Relaxed structures: BPO4

One point defect at a time was put into BPO4: B vacancy; P vacancy; B interstitial. The perfect cell has 30 atoms. Its lattice was held, and the atoms relaxed.

A neutral B vacancy in BPO4 (I-4), 30-atom cell, spin-polarized, relaxed in PBE (GPAW):
{"group": "I-4", "cell": {"a": 9.912, "c": 6.718}, "sites": [["B", "8g", 0.1015, 0.3017, 0.9973], ["O", "8g", 0, 0.6305, 0.1222], ["O", "8g", 0.0316, 0.1985, 0.8784], ["O", "8g", 0.062, 0.1153, 0.3574], ["O", "8g", 0.0962, 0.6705, 0.6244], ["O", "8g", 0.2051, 0.2329, 0.1203], ["P", "2c", 0, 0.5, 0.25], ["P", "8g", 0.0997, 0.8015, 0.7528]]}

A neutral P vacancy in BPO4 (I-4), 30-atom cell, spin-polarized, relaxed in PBE (GPAW):
{"group": "I-4", "cell": {"a": 9.912, "c": 6.718}, "sites": [["B", "2c", 0, 0.5, 0.25], ["B", "8g", 0.0751, 0.821, 0.7397], ["O", "8g", 0.017, 0.2915, 0.6826], ["O", "8g", 0.0252, 0.0663, 0.7927], ["O", "8g", 0.0803, 0.5936, 0.1284], ["O", "8g", 0.1319, 0.1614, 0.4207], ["O", "8g", 0.1628, 0.7699, 0.9009], ["P", "8g", 0.1268, 0.3032, 0.516]]}

A neutral B interstitial in BPO4 (I-4), 30-atom cell, spin-polarized, relaxed in PBE (GPAW):
31
Lattice="0 0 -6.7176 2.2163 6.649 -3.3588 6.649 -2.2163 3.3588" pbc="T T T"
O 3.635 5.602 -7.423
P 4.335 4.437 -6.643
O 7.609 3.843 -6.055
O 5.51 5.087 -5.862
O 1.024 0.619 -5.788
O 3.254 3.806 -5.727
B 6.652 4.479 -5.156
B 2.189 4.48 -5.006
B 2.01 0.014 -4.912
O 7.251 1.165 -4.261
O 6.099 3.441 -4.285
O 6.071 -0.933 -4.212
O 2.728 1.093 -4.205
O 1.549 3.454 -4.156
O 2.822 5.586 -4.241
P 6.597 -2.146 -3.411
P 2.199 2.289 -3.358
P 6.679 2.319 -3.393
O 3.39 2.907 -2.573
O 1.107 1.664 -2.453
O 5.53 1.756 -2.523
O 7.854 2.857 -2.546
O 6.089 4.767 -2.001
B 4.409 2.28 -1.723
O 5.165 -1.085 -1.097
O 3.826 1.13 -1.024
O 4.867 3.222 -0.711
P 4.552 0.037 -0.19
O 5.673 0.664 0.705
B 3.349 -0.801 0.99
B 6.676 0.09 1.648
